Crystal record: TaNbTiN3 (I4mm)

This crystal was modelled from TaNbVN3 (I4mm; itself made from NbN by substitution) by replacing V by Ti.

Method
The geometry is from PBEsol (VASP, 520 eV cutoff) under symmetry constraints. Values from the machine-learned potential PET-OMat-S follow a separate relaxation.

Computing times, on virtual CPUs of a shared server
Method | k-points | One run
PBEsol (VASP) | 12×12×12 | 2.3 min on 1 CPU
PET-OMat-S | n/a | under 1 s on 1 CPU
One run is the wall time to compute the 6-atom cell from scratch, at fixed geometry with those k-points, plus any analysis of its bands, orbitals and charges, which differs between methods.

A machine-learned potential finds that this structure, once disturbed, distorts and gains at least 28 meV per atom. The density of states is a broadened average over interpolated bands, and can be 20% or more from the value at the Fermi level itself.

Properties
Property | PBEsol | PET-OMat-S
Formation energy (eV/atom) | −1.431 | −1.217
Volume per atom (Å³) | 10.14 | 10.55
Bulk modulus (GPa) | n/a | 288
Density of states at E_F (states/eV per atom) | 0.43 | n/a

It has no band gap in PBEsol, and the states at the Fermi level are mainly Ti d, Nb d and Ta d.

Experiment
A sample of this composition has been made, with a cell that fits Fm-3m (Zeng et al., 2025).

Stability
At 0 K, PET-OMat-S finds it unstable, with imaginary vibration in a supercell of 24 atoms (down to 167i cm⁻¹).

Structure
data_TaNbTiN3
_symmetry_space_group_name_H-M 'I4mm'
_symmetry_Int_Tables_number 107
_cell_length_a 3.064
_cell_length_b 3.064
_cell_length_c 12.962
_cell_angle_alpha 90
_cell_angle_beta 90
_cell_angle_gamma 90
loop_
_atom_site_label
_atom_site_fract_x
_atom_site_fract_y
_atom_site_fract_z
N1 0 0 0.9976
N2 0 0 0.6644
N3 0 0 0.3378
Ti1 0 0 0.5032
Nb1 0 0 0.1639
Ta1 0 0 0.833